Tetragonal Th2CuAgP2O2 from first principles

Th2CuAgP2O2 was derived from ThCuAsO (P4/nmm) by replacing 50% of the Cu by Ag in an ordered pattern, then replacing As by P.

Method
r2SCAN: meta-GGA DFT (VASP), gave the structure
PBEsol: plane-wave DFT (VASP), relaxed for itself
SevenNet-l3i5: machine-learned potential, relaxed for itself
OFR2: meta-GGA DFT (VASP), relaxed for itself

Computing times, on virtual CPUs of a shared AMD EPYC server
Method | k-points | One run
r2SCAN (VASP) | 9×9×4 | 2.8 min on 6 CPUs
PBEsol (VASP) | 9×9×4 | 2.2 min on 2 CPUs
TPSS (VASP) | 9×9×4 | 8.9 min on 2 CPUs
OFR2 (VASP) | 9×9×4 | 2.6 min on 6 CPUs
HSE06 (VASP) | 8×8×4 | 25 min on 16 CPUs
SevenNet-l3i5 | n/a | 1.1 s on 1 CPU
One run is the wall time to compute the 8-atom cell from scratch, at fixed geometry with those k-points, plus any analysis of its bands, orbitals and charges, which differs between methods. HSE06 (VASP) takes its exact exchange from every second k-point along each axis.

The formation energy's elemental references include orthorhombic P. Optical values are for the mean permittivity over polarisations, from direct transitions, broadened by 0.1 eV or more, and lack excitons, local fields and phonons. They have a k-mesh of their own (14×14×6), which can leave them a few per cent off. In tests on known crystals, the index and extinction at 193 nm were typically 0.1 off, and at times 0.6. OFR2 is an orbital-free form of r2SCAN, made for metals, which takes the density's Laplacian in place of the kinetic energy density. The density of states is a broadened average over interpolated bands, and can be 20% or more from the value at the Fermi level itself. The k-mesh alone can make changes of about 3% in the density of states, so its trend here is hardly resolved.

Properties
Property | r2SCAN | PBEsol | SevenNet-l3i5 | OFR2
Formation energy (eV/atom) | −2.121 | −1.999 | −1.912 | n/a
Volume per atom (Å³) | 16.61 | 16.05 | 16.71 | 16.24
Reflectance at 589 nm (%) | 43.1 | 45.5 | n/a | 45.4
Refractive index at 589 nm | 4.58 | 4.52 | n/a | 4.63
Extinction coefficient at 193 nm | 1.65 | 1.95 | n/a | 1.83
Density of states within 0.4 eV of E_F (states/eV per atom) | 0.03 | 0.04 | n/a | 0.04

It has no band gap in r2SCAN.

Stability
At 0 K, SevenNet-l3i5 finds a vibration that is very soft or unstable.

Structure
data_Th2CuAgP2O2
_symmetry_space_group_name_H-M 'P-4m2'
_symmetry_Int_Tables_number 115
_cell_length_a 3.935
_cell_length_b 3.935
_cell_length_c 8.583
_cell_angle_alpha 90
_cell_angle_beta 90
_cell_angle_gamma 90
loop_
_atom_site_label
_atom_site_fract_x
_atom_site_fract_y
_atom_site_fract_z
O1 0 0 0.5
O2 0.5 0.5 0.5
Ag1 0 0 0
Cu1 0.5 0.5 0
P1 0.5 0 0.1863
Th1 0 0.5 0.3404